Computed properties of Ta3Nb3Zn4 (Amm2)

Ta3Nb3Zn4 was derived from Ta3Nb3Ga4 (Amm2; itself made from Nb3Ga2 by substitution) by replacing Ga by Zn.

The geometry is from r2SCAN (VASP, 450 eV cutoff) under symmetry constraints. Values from PBE (GPAW), the machine-learned potential MACE-MPA-0 and PBEsol (VASP) follow a separate relaxation.

Computing times, on virtual CPUs of a shared server
Method | k-points | One run
r2SCAN (VASP) | 9×4×4 | not given
r2SCAN (GPAW) | 9×4×4 | 19 min on 8 CPUs
PBE (GPAW) | 9×4×4 | 2.9 min on 6 CPUs
PBEsol (VASP) | 9×4×4 | not given
MACE-MPA-0 | n/a | under 1 s on 1 CPU
One run is the wall time to compute the 10-atom cell from scratch, at fixed geometry with those k-points, plus any analysis of its bands, orbitals and charges, which differs between methods.

A machine-learned potential finds that this structure, once disturbed, distorts and gains at least 50 meV per atom. The density of states is a broadened average over interpolated bands, and can be 20% or more from the value at the Fermi level itself.

The crystal is orthorhombic (Amm2). Its primitive cell in POSCAR format:
Ta3Nb3Zn4
1.0
3.4512 0 0
0 4.8752 4.8786
0 -4.8752 4.8786
Zn Nb Ta
4 3 3
Direct
0 0.8783 0.1213
0 0.6216 0.6216
0 0.3785 0.3785
0 0.1213 0.8783
0 0.4996 0
0 0 0.4996
0.5 0.1793 0.1793
0.5 0.6791 0.3218
0.5 0.8206 0.8206
0.5 0.3218 0.6791

At 0 K, MACE-MPA-0 finds it unstable, with imaginary vibration in a supercell of 40 atoms (down to 66i cm⁻¹). In r2SCAN it is unstable against its elements.

Property | Method and value
Formation energy (eV/atom) | r2SCAN gives 0.048, PBE gives 0.087, MACE-MPA-0 gives 0.078
Volume per atom (Å³) | r2SCAN gives 16.42, PBE gives 16.64, MACE-MPA-0 gives 16.72, PBEsol gives 16.16
Bulk modulus (GPa) | MACE-MPA-0 gives 160
Density of states at E_F (states/eV per atom) | r2SCAN gives 0.81, PBE gives 0.91, PBEsol gives 0.89

It has no band gap in r2SCAN, and the states at the Fermi level are mainly Nb d and Ta d.